Orthorhombic ScSbSeTe2 from first principles

This crystal was built from BiSbSeTe2 (Imm2; itself made from Sb2Te3 by substitution) by replacing Bi by Sc.

Method
The geometry is from PBEsol (VASP, 450 eV cutoff) under symmetry constraints. Values from the machine-learned potential MACE-MPA-0 follow a separate relaxation.

Computing times, on virtual CPUs of a shared server
Method | k-points | One run
PBEsol (VASP) | 8×8×8 | 3.7 min on 4 CPUs
MACE-MPA-0 | n/a | under 1 s on 1 CPU
One run is the wall time to compute the 10-atom cell from scratch, at fixed geometry with those k-points, plus any analysis of its bands, orbitals and charges, which differs between methods.

A machine-learned potential finds that this structure, once disturbed, distorts and gains at least 170 meV per atom. The density of states is a broadened average over interpolated bands, and can be 20% or more from the value at the Fermi level itself.

Structure
The crystal is orthorhombic (Imm2). Its primitive cell in extended XYZ format, in Å:
10
Lattice="-4.0809 0 0 0 5.9769 0 2.0404 -2.9884 -11.1997" pbc="T T T"
Se 0 0 -6.92
Se -2.04 0 -0.149
Sb -2.04 0 -8.825
Sb -2.04 0 -4.362
Te -2.04 2.988 -8.615
Te 0 0 -2.163
Te -2.04 2.988 -4.492
Te -2.04 2.988 -0.282
Sc 0 2.988 -2.394
Sc 0 2.988 -6.598

Properties
Property | Method and value
Formation energy (eV/atom) | PBEsol gives −0.471, MACE-MPA-0 gives −0.470
Volume per atom (Å³) | PBEsol gives 27.32, MACE-MPA-0 gives 28.99
Density of states at E_F (states/eV per atom) | PBEsol gives 0.44

It has no band gap in PBEsol, and the states at the Fermi level are mainly Sc d.

Stability
At 0 K, MACE-MPA-0 finds it unstable, with imaginary vibration at the zone centre (down to 69i cm⁻¹).